Monoclinic Tl2PdHgBr6 from first principles

Tl2PdHgBr6 was modelled from Tl2PdHgCl6 (C2/m) by replacing Cl by Br.

Our DFT code relaxed the cell in r2SCAN, with our DFT code's soft PAW datasets, plane waves to 500 eV, Gaussian smearing of 0.02 eV. That geometry also served for the hybrid HSE06 (our DFT code). A copy was also relaxed with PBEsol (our DFT code).

Computing times, on virtual CPUs of a shared AMD EPYC server
Method | k-points | One run
r2SCAN (our DFT code) | 5×5×4 | 86 s on 1 CPU
PBEsol (our DFT code) | 5×5×4 | 60 s on 1 CPU
mBEEF (VASP) | 5×5×4 | not given
r2SCAN+SOC (our DFT code) | 5×5×4 | 83 s on 2 CPUs
PBEsol0 (VASP) | 3×3×2 | not given
HSE06 (our DFT code) | 3×3×2 | 62 s on 1 CPU
One run is the wall time to compute the 10-atom cell from scratch, at fixed geometry with those k-points, plus any analysis of its bands, orbitals and charges, which differs between methods.

Spin-orbit coupling is left out of the properties listed below, though the crystal holds Hg and Tl. The formation energy's elemental references include the Br2 molecule.

The crystal is monoclinic (C2/m). Its primitive cell in POSCAR format:
Tl2PdHgBr6
1.0
-2.7149 -3.6598 -5.3776
-2.7149 3.6598 -5.3776
8.4528 0 0.0006
Br Pd Hg Tl
6 1 1 2
Direct
0.2278 0.2278 0.1275
0.7722 0.7722 0.8725
0.7931 0.32 0.343
0.2069 0.68 0.657
0.68 0.2069 0.657
0.32 0.7931 0.343
0.5 0.5 0.5
0 0 0
0.2071 0.2071 0.6926
0.7929 0.7929 0.3074

At 0 K, r2SCAN finds a vibration that is very soft or unstable.

Property | r2SCAN | HSE06 | PBEsol
Band gap (eV) | 1.47 | 2.41 | 1.14
Formation energy (eV/atom) | −0.807 | n/a | −0.683
Volume per atom (Å³) | 33.27 | n/a | 31.19
Bulk modulus (GPa) | n/a | n/a | 15
Harmonic-mean electron mass (m_e) | 1.382 | n/a | 1.286

In r2SCAN the gap is indirect; the valence edge is mainly Pd d and Br p; the conduction edge is mainly Br p and Pd d. The machine-learned potential SevenNet-l3i5 disagrees on the volume per atom, giving 37.30 Å³. The hybrid PBEsol0 in the program VASP disagrees on the band gap, giving 3.11 eV.